Tetragonal Nb2TiNi from first principles

This crystal was derived from Zr2TiNi (P4mm) by replacing Zr by Nb.

How was it computed?
PBEsol: plane-wave DFT (our DFT code), gave the structure
MACE-MPA-0: machine-learned potential, relaxed for itself

Computing times, on virtual CPUs of a shared AMD EPYC server
Method | k-points | One run
PBEsol (our DFT code) | 12×12×5 | 27 s on 1 CPU
r2SCAN (our DFT code) | 12×12×5 | 38 s on 1 CPU
mBEEF (VASP) | 12×12×5 | not given
HSE06 (our DFT code) | 10×10×4 | 86 s on 2 CPUs
HSEsol (our DFT code) | 10×10×4 | 91 s on 2 CPUs
RPA@r2SCAN (VASP) | n/a | not given
MACE-MPA-0 | n/a | under 1 s on 1 CPU
One run is the wall time to compute the 4-atom cell from scratch, at fixed geometry with those k-points, plus any analysis of its bands, orbitals and charges, which differs between methods. The RPA's time for a cell covers about twenty starts of its program, on the primitive cell and several k-meshes, which count as one run.

A machine-learned potential finds that this structure, once disturbed, distorts and gains at least 12 meV per atom. The properties listed below are for a state with no moment on Ni. The plasma energy is the unscreened one, from the bands' slopes on the Fermi surface, which was sampled on a fine grid of its own, and not on the k-mesh. It is not the plasmon's energy, which is shifted by transitions between bands. Among metals that have been measured, Drude fits to optical data mostly come within 10% of such values for simple and noble metals. They are up to about 40% lower for transition metals and their compounds, and lower still for strongly correlated ones. The mean over directions is a root mean square. The product ρλ of resistivity and mean free path follows from the Fermi surface alone, which was sampled on a fine grid of its own, and not on the k-mesh. It assumes one mean free path λ for all electrons, and gives neither ρ nor λ by itself. The smaller it is, the less resistivity a thin film's or wire's surfaces add. As a guide to real films it is rough: among metals that have been measured, fits to resistivity against thickness match it for some, and are larger for most, at times tenfold. The mean over directions is a harmonic one.

What does the calculation predict?
Formation energy (eV/atom): PBEsol gives −0.098, MACE-MPA-0 gives −0.089
Volume per atom (Å³): PBEsol gives 15.47, MACE-MPA-0 gives 16.01
Drude plasma energy (mean over directions), in eV: PBEsol gives 3.18
Resistivity times mean free path, ρλ (mean over directions), in 10⁻¹⁶ Ω m²: PBEsol gives 15.3

It has no band gap in PBEsol, and the states at the Fermi level are mainly Nb d and Ti d. It has none in HSE06 or HSEsol either.

What is known of its stability?
At 0 K, PBEsol finds it unstable against strain. The RPA's numerical error is about 5 meV per atom in a crystal with a clear gap and 15 in one without, or at times three times that, so it doesn't resolve smaller differences. Its formation energies count from magnetic elements whose own energies can be 0.1 to 0.2 eV per atom off. In RPA@r2SCAN (VASP), at the PBEsol geometry and so with some strain energy, this crystal's formation energy from the elements is −0.067 eV/atom.

Where are the atoms?
The crystal is tetragonal, P4mm (No. 99), with a = 2.798 Å, c = 7.901 Å. Its sites are Ti 1a (0, 0, 0.573); Ni 1b (1/2, 1/2, 0.770); Nb 1a (0, 0, 0.002), 1b (1/2, 1/2, 0.300).